Mg3Lu2ScN3O3 (C2/m)

This crystal was derived from MgScNO (P4/mmm) by replacing 66.7% of the Sc by Lu in an ordered pattern.

We optimised the atoms and lattice with plane-wave HSE06 in our DFT code, keeping the symmetry. For comparison we relaxed it with r2SCAN (our DFT code) and the machine-learned potential SevenNet-l3i5.

Computing times, on virtual CPUs of a shared AMD EPYC server
Method | k-points | One run
HSE06 (our DFT code) | 5×5×4 | 1.7 min on 2 CPUs
r2SCAN (our DFT code) | 6×6×5 | 80 s on 1 CPU
r2SCAN+rVV10 (VASP) | 6×6×5 | not given
HISS (our DFT code) | 4×4×3 | 2.3 min on 1 CPU
SevenNet-l3i5 | n/a | under 1 s on 1 CPU
One run is the wall time to compute the 12-atom cell from scratch, at fixed geometry with those k-points, plus any analysis of its bands, orbitals and charges, which differs between methods. Semilocal runs correct the energies, forces and stresses of HSE06 (our DFT code) and HISS (our DFT code) for a coarse k-mesh, and a single run's time leaves them out.

Property | HSE06 | r2SCAN | SevenNet-l3i5
Band gap (eV) | 2.01 | 1.20 | n/a
Formation energy (eV/atom) | −2.258 | −2.422 | −2.230
Volume per atom (Å³) | 11.47 | 11.43 | 11.58
Bulk modulus (GPa) | 175 | 176 | 164
Harmonic-mean electron mass (m_e) | n/a | 0.250 | n/a
Harmonic-mean hole mass (m_e) | n/a | 0.31 | n/a

In HSE06 the gap is direct in this ordered cell. HLE16 in the program VASP disagrees on the harmonic-mean electron mass, giving 0.384 m_e. The hybrid HISS in our DFT code disagrees on the band gap, giving 2.59 eV.

At 0 K, PBEsol in our DFT code finds no imaginary vibration at the zone centre. Its HSE06 energy of mixing from MgScNO and MgLuNO in the P4/mmm structure is +10 meV/atom.

The crystal is monoclinic (C2/m). Its primitive cell in extended XYZ format, in Å:
12
Lattice="3.2259 -3.2259 0 -3.2206 0.0053 -4.4195 3.2172 3.2172 -4.4209" pbc="T T T"
N 3.186 -0.04 -6.623
N 0.036 0.036 -2.218
N 3.222 -0.004 -2.21
O 1.611 -1.615 -4.471
O 1.611 1.611 -4.37
O 1.613 -1.613 0
Mg 0 0 0
Mg 0.011 0.011 -4.43
Mg 3.211 -0.014 -4.41
Lu 1.625 -1.601 -2.22
Lu 1.598 1.598 -6.621
Sc 1.609 1.609 -2.21